Crystal record: Ti3Ni2 (P-3m1)

This crystal was modelled from Al3Ni2 (P-3m1) by replacing Al by Ti.

How was it computed?
PBEsol: plane-wave DFT, gave the structure
SevenNet-l3i5: machine-learned potential, relaxed for itself
r2SCAN: meta-GGA DFT, relaxed for itself

Computing times, on virtual CPUs of a shared Intel Xeon (Granite Rapids) server
Method | k-points | One run
PBEsol | 11×11×8 | 2.8 min on 1 CPU
r2SCAN | 11×11×8 | 2.3 min on 2 CPUs
SevenNet-l3i5 | n/a | under 1 s on 1 CPU
One run is the wall time to compute the 5-atom cell from scratch, at fixed geometry with those k-points, plus any analysis of its bands, orbitals and charges, which differs between methods.

The plasma energy is the unscreened one, from the bands' slopes on the Fermi surface, which was sampled on a fine grid of its own, and not on the k-mesh. It is not the plasmon's energy, which is shifted by transitions between bands. Among metals that have been measured, Drude fits to optical data mostly come within 10% of such values for simple and noble metals. They are up to about 40% lower for transition metals and their compounds, and lower still for strongly correlated ones. The mean over directions is a root mean square. The spins were started parallel, and another order may lie lower.

Where are the atoms?
The crystal is trigonal, P-3m1 (No. 164), with a = 4.085 Å, c = 5.139 Å. Its sites are Ti 1a (0, 0, 0), 2d (2/3, 1/3, 0.355); Ni 2d (1/3, 2/3, 0.140).

What does the calculation predict?
Property | PBEsol | SevenNet-l3i5 | r2SCAN
Formation energy (eV/atom) | −0.138 | −0.179 | n/a
Spin moment per atom (μB) | 0.37 | n/a | 0.52
Volume per atom (Å³) | 14.85 | 15.61 | n/a
Drude plasma energy (mean over directions), in eV | 3.30 | n/a | n/a

It has no band gap in PBEsol, and the states at the Fermi level are mainly Ti d and Ni d.

What is known of its stability?
At 0 K, PBEsol finds no imaginary vibration at the zone centre, though SevenNet-l3i5 finds it unstable, with imaginary vibration in a supercell of 40 atoms (down to 76i cm⁻¹).